Crystal record: ZnScGaSeS2Te (P1)

This crystal was derived from ZnAl2Se3Te (P1) by replacing 50% of the Al by Ga in an ordered pattern, then replacing Al by Sc, then replacing 66.7% of the Se by S in an ordered pattern.

Method
r2SCAN: meta-GGA DFT (our DFT code), gave the structure
HSE06: hybrid DFT (our DFT code), at the r2SCAN geometry
PBEsol: plane-wave DFT (our DFT code), relaxed for itself

Computing times, on virtual CPUs of a shared AMD EPYC server
Method | k-points | One run
r2SCAN (our DFT code) | 5×5×5 | 2.5 min on 1 CPU
PBEsol (our DFT code) | 5×5×5 | 84 s on 1 CPU
HSE06 (our DFT code) | 3×3×3 | 81 s on 1 CPU
One run is the wall time to compute the 7-atom cell from scratch, at fixed geometry with those k-points, plus any analysis of its bands, orbitals and charges, which differs between methods.

Spin-orbit coupling is left out of the properties listed below, though the crystal holds Te. The formation energy's elemental references include the S8 molecule.

Structure
The crystal is triclinic (P1). Its primitive cell in POSCAR format:
ZnScGaSeS2Te
1.0
6.0213 0.0199 0.0633
-0.1059 5.7398 -0.0469
-2.8403 -2.8138 5.3192
Ga Sc Zn Se S Te
1 1 1 1 2 1
Direct
0.2262 0.74 0.4836
0.4986 0.5459 0.0389
0.9981 0.0006 0.0019
0.1014 0.6183 0.7316
0.3301 0.3804 0.2444
0.8994 0.8697 0.2506
0.6169 0.125 0.7148

Stability
At 0 K, r2SCAN finds no imaginary vibration at the zone centre, though the machine-learned potential MACE-MPA-0+D3(BJ) finds a vibration that is very soft or unstable.

Properties
Property | r2SCAN | HSE06 | PBEsol
Band gap (eV) | 2.07 | 2.69 | 1.75
Formation energy (eV/atom) | −1.062 | n/a | −0.865
Volume per atom (Å³) | 26.30 | n/a | 25.15
Mean static permittivity | 10.0 | n/a | 11.6
Bulk modulus (GPa) | n/a | n/a | 29
Harmonic-mean electron mass (m_e) | 0.909 | n/a | 0.883

In r2SCAN the gap is indirect; the conduction edge is mainly Sc d. MS1 in the program VASP has no result, as its relaxation didn't settle in 14 steps.